Crystal record: Au4Pb2As3Sb (Cm)

Au4Pb2As3Sb was derived from Au4Pb2P3Sb (Cm; itself made from Au2PbP2 by substitution) by replacing P by As.

VASP relaxed the cell in PBEsol, with PBE PAW potentials (As, Sb, Au, Pb_d), a 450 eV cutoff, Gaussian smearing of 0.1 eV. A copy was also relaxed with the machine-learned potential PET-MAD-S 1.6.

Computing times, on virtual CPUs of a shared server
Method | k-points | One run
PBEsol (VASP) | 10×10×3 | 2.1 min on 6 CPUs
TPSS (VASP) | 10×10×3 | 5.6 min on 12 CPUs
PET-MAD-S 1.6 | n/a | under 1 s on 1 CPU
One run is the wall time to compute the 10-atom cell from scratch, at fixed geometry with those k-points, plus any analysis of its bands, orbitals and charges, which differs between methods.

A machine-learned potential finds that this structure, once disturbed, distorts and gains at least 9 meV per atom. The density of states is a broadened average over interpolated bands, and can be 20% or more from the value at the Fermi level itself.

The crystal is monoclinic, Cm (No. 8), with a = 11.944 Å, b = 3.542 Å, c = 12.107 Å, β = 91.2°. Its sites are As 2a (0.8067, 0, 0.9559), 2a (0.1906, 0, 0.4365), 2a (0.2040, 0, 0.0482); Sb 2a (0.7981, 0, 0.5509); Au 2a (0.9934, 0, 0.4692), 2a (0.7662, 0, 0.7599), 2a (0.0044, 0, 0.0081), 2a (0.2345, 0, 0.2438); Pb 2a (0.5216, 0, 0.7962), 2a (0.4805, 0, 0.2312).

At 0 K, PET-MAD-S 1.6 finds a vibration that is very soft or unstable. In PBEsol it is unstable against its elements.

Method | Formation energy (eV/atom) | Volume per atom (Å³) | Density of states within 0.4 eV of E_F (states/eV per atom)
PBEsol | 0.097 | 25.60 | 0.39
PET-MAD-S 1.6 | 0.045 | 26.32 | n/a

It has no band gap in PBEsol.